Relaxed structures: GeSiO4

In GeSiO4, one Ge atom in 5 was replaced by Al or Ga. All runs used one cell of 30 atoms, in which the atoms and the lattice relaxed.

Al substituting for Ge in GeSiO4 (I-4), 1 in 5, spin-polarized, relaxed in PBE (Quantum ESPRESSO):
{"group": "I-4", "cell": {"a": 11.339, "c": 7.587}, "sites": [["Al", "2a", 0, 0, 0], ["Ge", "8g", 0.101, 0.3009, 0.5012], ["O", "8g", 0.0001, 0.3799, 0.6309], ["O", "8g", 0.0177, 0.2006, 0.377], ["O", "8g", 0.0836, 0.0943, 0.8661], ["O", "8g", 0.0992, 0.6782, 0.1334], ["O", "8g", 0.2038, 0.222, 0.6281], ["Si", "2d", 0, 0.5, 0.75], ["Si", "8g", 0.1007, 0.7986, 0.2536]]}

Ga substituting for Ge in GeSiO4 (I-4), 1 in 5, spin-polarized, relaxed in PBE (Quantum ESPRESSO):
{"group": "I-4", "cell": {"a": 11.29, "c": 7.606}, "sites": [["Ga", "2a", 0, 0, 0], ["Ge", "8g", 0.1026, 0.301, 0.4996], ["O", "8g", 0.0018, 0.3794, 0.6311], ["O", "8g", 0.0192, 0.1994, 0.3763], ["O", "8g", 0.0802, 0.1043, 0.8574], ["O", "8g", 0.0976, 0.6787, 0.1347], ["O", "8g", 0.2085, 0.2219, 0.6218], ["Si", "2d", 0, 0.5, 0.75], ["Si", "8g", 0.1015, 0.7985, 0.257]]}
